Relaxed structures from a DFT study of Zr on B's site in BN (F-43m)

They can include metastable forms and reference structures, such as a clean host or a free molecule. Learned potentials proposed many of the starting structures, and made any amorphous part.

A periodic cell (B63N64Zr, charge -2, net moment 1 μB), relaxed in DD-RSH-CAM:
128
Lattice="-7.2194 0 7.2194 0 7.2194 7.2194 -7.2194 7.2194 0" pbc="T T T"
B -1.807 3.604 1.804
B -3.616 5.41 1.805
B -5.376 7.253 1.876
B -7.189 9.058 1.875
N -2.711 2.699 2.708
N -4.518 4.506 2.709
N -6.318 6.322 2.721
N -8.114 8.118 2.721
B -3.615 3.602 3.616
B -9.023 5.414 3.609
B -5.421 5.413 3.619
B -1.808 5.409 3.618
B -7.222 7.218 3.618
B -3.612 7.224 3.613
B -9.021 9.014 3.62
B -5.406 9.034 3.629
B -7.216 10.829 3.615
N -4.522 2.695 4.518
N -6.321 4.507 4.515
N -2.714 4.504 4.514
N -8.124 6.313 4.515
N -4.516 6.312 4.513
N -9.929 8.117 4.514
N -6.316 8.122 4.516
N -8.125 9.921 4.514
B -5.42 3.602 5.417
B -7.224 5.41 5.414
B -3.619 5.412 5.418
B -9.026 7.215 5.414
B -5.416 7.218 5.413
B -1.879 7.252 5.374
B -10.832 9.015 5.417
B -7.22 9.022 5.413
B -9.024 10.819 5.418
B -7.189 12.56 5.379
N -6.336 2.698 6.335
N -8.126 4.513 6.318
N -4.518 4.508 6.317
N -9.924 6.312 6.319
N -6.32 6.315 6.318
N -2.725 6.319 6.315
N -11.733 8.103 6.335
N -8.122 8.118 6.318
N -4.518 8.123 6.313
N -9.928 9.92 6.317
N -6.316 9.921 6.313
N -8.12 11.711 6.315
Zr -7.068 0.173 7.091
B -7.231 3.606 7.234
B -9.027 5.41 7.227
B -5.415 5.41 7.226
B -10.829 7.209 7.232
B -7.222 7.216 7.224
B -3.618 7.218 7.223
B -9.026 9.022 7.226
B -5.415 9.023 7.223
B -1.876 9.054 7.19
B -10.817 10.841 7.232
B -7.221 10.822 7.223
B -5.388 12.563 7.191
B -12.564 9.084 7.306
B -9.031 12.62 7.25
N -8.121 2.701 8.12
N -9.93 4.508 8.125
N -6.32 4.512 8.125
N -11.738 6.317 8.122
N -8.124 6.313 8.122
N -4.519 6.313 8.121
N -9.925 8.118 8.125
N -6.321 8.117 8.12
N -2.726 8.117 8.112
N -8.125 9.919 8.121
N -4.517 9.921 8.122
N -11.677 9.978 8.131
N -9.946 11.712 8.117
N -6.32 11.71 8.115
N -8.259 13.386 8.245
N -13.294 8.362 8.404
B -7.226 5.408 9.025
B -3.609 5.413 9.021
B -9.029 7.213 9.025
B -5.417 7.215 9.023
B -10.811 9.032 9.036
B -7.224 9.02 9.023
B -3.618 9.013 9.019
B -12.624 10.847 9.037
B -9.024 10.831 9.021
B -5.424 10.82 9.02
B -7.248 12.625 9.02
B -9.021 14.411 9.016
N -8.128 4.509 9.926
N -9.929 6.31 9.926
N -6.321 6.311 9.923
N -8.128 8.118 9.922
N -4.517 8.117 9.926
N -9.923 9.933 9.923
N -6.321 9.92 9.927
N -11.725 11.735 9.924
N -8.119 11.714 9.942
N -9.943 13.537 9.942
N -11.684 8.123 9.973
N -13.535 9.974 9.975
B -7.23 7.208 10.833
B -9.037 9.031 10.815
B -5.421 9.015 10.835
B -10.827 10.833 10.832
B -7.23 10.842 10.82
B -12.628 12.621 10.818
B -10.817 14.428 10.821
N -8.127 6.313 11.734
N -9.972 8.123 11.682
N -6.338 8.102 11.73
N -11.731 9.929 11.73
N -8.133 9.974 11.679
N -13.537 11.689 11.685
N -9.925 11.734 11.724
N -11.687 13.525 11.685
B -10.844 9.032 12.625
B -7.307 9.075 12.567
B -12.627 10.819 12.626
B -9.039 10.845 12.626
B -10.815 12.619 12.627
B -12.588 14.355 12.58
N -8.407 8.347 13.303
N -13.327 13.257 13.32
N -9.973 9.975 13.536
N -11.687 11.69 13.537
B -10.831 10.83 14.435

A periodic cell (B63N64Zr, charge -1), relaxed in DD-RSH-CAM:
128
Lattice="-7.2194 0 7.2194 0 7.2194 7.2194 -7.2194 7.2194 0" pbc="T T T"
B -1.808 3.592 1.807
B -3.61 5.407 1.804
B -7.184 9.066 1.904
N -2.709 2.692 2.705
N -4.513 4.503 2.705
N -6.315 6.321 2.709
N -8.112 8.113 2.736
B -3.61 3.598 3.609
B -5.415 5.408 3.61
B -1.807 5.406 3.607
B -7.219 7.213 3.621
B -3.61 7.218 3.61
B -9.024 9.011 3.622
B -5.403 9.032 3.634
B -7.215 10.836 3.625
N -4.512 2.693 4.508
N -6.315 4.504 4.512
N -2.709 4.503 4.509
N -8.12 6.309 4.516
N -4.515 6.308 4.511
N -9.924 8.115 4.514
N -6.312 8.118 4.519
N -8.123 9.921 4.516
B -5.412 3.593 5.412
B -7.22 5.405 5.415
B -3.612 5.407 5.414
B -9.024 7.213 5.415
B -5.415 7.212 5.415
B -10.818 9.012 5.415
B -7.219 9.02 5.417
B -3.632 9.031 5.404
B -9.022 10.82 5.419
B -5.414 10.829 5.414
B -7.192 12.588 5.404
N -6.325 2.681 6.324
N -8.123 4.501 6.315
N -4.515 4.503 6.312
N -9.921 6.309 6.317
N -6.319 6.308 6.316
N -2.714 6.318 6.309
N -11.704 8.114 6.324
N -8.12 8.116 6.317
N -4.52 8.117 6.31
N -9.922 9.922 6.315
N -6.316 9.922 6.314
N -8.122 11.711 6.315
Zr -7.21 0.3 7.229
B -7.22 3.591 7.22
B -9.025 5.405 7.221
B -5.415 5.404 7.219
B -10.819 7.214 7.22
B -7.22 7.212 7.219
B -3.621 7.21 7.218
B -9.023 9.021 7.221
B -5.418 9.02 7.218
B -1.899 9.061 7.181
B -10.815 10.837 7.225
B -7.22 10.823 7.218
B -3.625 10.836 7.213
B -9.035 12.59 7.246
B -5.409 12.59 7.19
B -12.534 9.07 7.258
N -8.114 2.679 8.112
N -9.926 4.502 8.122
N -6.317 4.501 8.12
N -11.727 6.319 8.122
N -8.122 6.308 8.119
N -4.519 6.308 8.117
N -9.92 8.119 8.125
N -6.32 8.115 8.118
N -2.737 8.113 8.108
N -8.123 9.922 8.121
N -4.518 9.92 8.119
N -11.673 9.973 8.127
N -9.952 11.71 8.118
N -6.319 11.712 8.118
N -8.259 13.339 8.251
N -13.25 8.37 8.402
B -7.221 5.404 9.024
B -9.025 7.212 9.024
B -5.416 7.212 9.024
B -10.805 9.033 9.037
B -7.222 9.02 9.022
B -3.622 9.009 9.023
B -12.62 10.843 9.038
B -9.025 10.83 9.025
B -5.42 10.821 9.02
B -10.833 12.633 9.029
B -7.248 12.592 9.031
B -9.017 14.402 9.015
B -12.559 7.247 9.098
N -8.125 4.502 9.922
N -9.927 6.308 9.922
N -6.321 6.308 9.919
N -8.128 8.118 9.917
N -4.517 8.115 9.921
N -9.923 9.934 9.923
N -6.318 9.921 9.919
N -11.729 11.736 9.928
N -8.12 11.711 9.948
N -9.95 13.537 9.948
N -11.679 8.122 9.977
N -13.532 9.972 9.982
B -7.222 7.211 10.819
B -9.036 9.032 10.808
B -5.417 9.011 10.818
B -10.829 10.835 10.831
B -7.226 10.838 10.815
B -12.631 12.632 10.828
B -9.028 12.633 10.832
B -10.829 14.428 10.829
N -8.128 6.316 11.721
N -9.977 8.121 11.68
N -6.329 8.113 11.703
N -11.734 9.932 11.733
N -8.127 9.972 11.674
N -13.539 11.709 11.705
N -9.929 11.735 11.728
N -11.71 13.537 11.707
B -7.261 9.066 12.538
B -9.095 7.244 12.561
B -9.036 10.842 12.622
B -10.829 12.633 12.631
B -12.643 14.398 12.64
N -8.394 8.355 13.258
N -13.407 13.338 13.398
N -9.98 9.97 13.531
N -11.708 11.709 13.537

A periodic cell (B63N64Zr, atomic moments summing to 0.8 μB), relaxed in r2SCAN:
128
Lattice="-7.2194 0 7.2194 0 7.2194 7.2194 -7.2194 7.2194 0" pbc="T T T"
Zr -7.228 7.229 0.171
N -2.706 2.705 2.698
N -4.514 4.512 2.698
N -6.326 6.326 2.688
N -8.113 8.112 2.691
B -1.806 1.806 3.605
B -3.61 3.609 3.605
B -5.414 5.411 3.603
B -7.219 7.218 3.605
B -5.405 9.033 3.628
N -4.512 2.706 4.505
N -6.316 4.513 4.505
N -2.708 4.511 4.505
N -8.122 6.316 4.507
N -4.516 6.314 4.505
N -9.924 8.124 4.506
N -6.317 8.121 4.507
N -8.124 9.924 4.506
B -3.606 1.806 5.409
B -9.028 3.617 5.41
B -5.414 3.61 5.409
B -1.806 3.607 5.41
B -10.821 5.411 5.411
B -7.218 5.414 5.411
B -3.614 5.411 5.408
B -9.023 7.22 5.411
B -5.416 7.216 5.411
B -7.221 9.022 5.411
B -3.62 9.027 5.409
B -5.412 10.821 5.411
N -6.317 2.709 6.317
N -8.121 4.514 6.311
N -4.515 4.513 6.308
N -9.923 6.317 6.312
N -6.318 6.317 6.312
N -2.713 6.314 6.315
N -11.727 8.122 6.316
N -8.121 8.12 6.312
N -4.516 8.12 6.311
N -9.924 9.924 6.308
N -6.318 9.922 6.311
N -8.123 11.727 6.317
B -7.216 3.615 7.215
B -3.61 3.609 7.217
B -9.023 5.415 7.218
B -5.416 5.414 7.215
B -10.823 7.222 7.215
B -7.22 7.218 7.217
B -3.616 7.214 7.214
B -9.024 9.022 7.215
B -5.417 9.021 7.218
B -12.563 9.092 7.244
B -7.223 10.821 7.216
B -9.094 12.563 7.242
N -8.113 2.715 8.111
N -9.926 4.512 8.117
N -6.314 4.516 8.119
N -11.724 6.325 8.113
N -8.121 6.317 8.117
N -4.517 6.313 8.118
N -9.923 8.123 8.119
N -6.319 8.12 8.117
N -2.713 8.112 8.11
N -8.125 9.921 8.119
N -4.513 9.924 8.117
N -11.685 9.973 8.123
N -9.974 11.684 8.122
N -6.326 11.72 8.112
N -13.278 8.373 8.343
N -8.377 13.282 8.339
B -9.024 3.613 9.021
B -5.405 3.63 9.032
B -10.826 5.414 9.02
B -7.22 5.415 9.023
B -3.631 5.403 9.032
B -9.023 7.218 9.023
B -5.416 7.219 9.022
B -10.808 9.033 9.033
B -7.22 9.021 9.023
B -3.613 9.023 9.02
B -9.034 10.808 9.032
B -5.416 10.823 9.019
B -12.554 7.261 9.08
B -14.396 9.1 9.079
B -7.26 12.555 9.073
B -9.103 14.395 9.081
N -8.124 4.513 9.921
N -9.926 6.314 9.921
N -6.316 6.316 9.921
N -8.124 8.122 9.921
N -4.513 8.123 9.92
N -9.925 9.925 9.93
N -6.316 9.924 9.921
N -11.734 11.732 9.93
N -11.684 8.126 9.969
N -13.532 9.972 9.968
N -8.126 11.686 9.966
N -9.974 13.53 9.968
B -7.217 3.618 10.836
B -9.024 5.414 10.824
B -5.413 5.412 10.824
B -10.822 7.221 10.834
B -7.22 7.218 10.824
B -3.618 7.217 10.835
B -9.028 9.025 10.823
B -5.416 9.022 10.823
B -10.829 10.828 10.834
B -7.222 10.82 10.834
B -9.034 12.623 10.847
N -8.121 6.319 11.718
N -9.959 8.12 11.7
N -6.32 8.119 11.717
N -11.731 9.928 11.733
N -8.122 9.955 11.701
N -13.538 11.704 11.704
N -9.928 11.729 11.733
N -11.703 13.536 11.702
B -9.057 7.248 12.583
B -7.25 9.05 12.585
B -14.411 12.606 12.589
B -12.606 14.411 12.586
N -8.299 8.291 13.333
N -13.366 13.369 13.343
N -9.959 9.957 13.532
N -11.702 11.702 13.533
B -9.061 9.06 14.387
B -10.83 10.829 14.434
B -12.603 12.598 14.393
